Computed properties of TiCo6Si2Ge4 (P-6m2)

This crystal was modelled from ZrCo6Ge6 (P6/mmm) by replacing 33.3% of the Ge by Si in an ordered pattern, then replacing Zr by Ti.

Method
Structure relaxed by LDA in the program GPAW. Relaxed separately: the machine-learned potential MACE-MPA-0 and optB88-vdW (VASP).

Computing times, on virtual CPUs of a shared server
Method | k-points | One run
LDA (GPAW) | 7×7×4 | 2.6 min on 2 CPUs
optB88-vdW (VASP) | 7×7×4 | not given
MACE-MPA-0 | n/a | under 1 s on 1 CPU
One run is the wall time to compute the 13-atom cell from scratch, at fixed geometry with those k-points, plus any analysis of its bands, orbitals and charges, which differs between methods.

The density of states is a broadened average over interpolated bands, and can be 20% or more from the value at the Fermi level itself. The properties listed below are for a state with no moment on Co.

Properties
Property | LDA | MACE-MPA-0 | optB88-vdW
Formation energy (eV/atom) | −0.506 | −0.381 | −0.328
Volume per atom (Å³) | 11.85 | 12.73 | 12.69
Bulk modulus (GPa) | n/a | 190 | n/a
Density of states within 0.4 eV of E_F (states/eV per atom) | 0.72 | n/a | 0.76

It has no band gap in LDA, and the states at the Fermi level are mainly Co d and Ti d.

Stability
At 0 K, MACE-MPA-0 finds a vibration that is very soft or unstable.

Structure
The crystal is hexagonal (P-6m2). Its primitive cell in fractional coordinates:
a, b, c = 4.88, 4.88, 7.468 Å; α, β, γ = 90°, 90°, 120°
Co 0 0.5 0.7515
Co 0.5 0 0.2485
Co 0.5 0.5 0.2485
Co 0 0.5 0.2485
Co 0.5 0 0.7515
Co 0.5 0.5 0.7515
Si 0.6667 0.3333 0.5
Si 0.3333 0.6667 0
Ge 0 0 0.3343
Ge 0 0 0.6657
Ge 0.6667 0.3333 0
Ge 0.3333 0.6667 0.5
Ti 0 0 0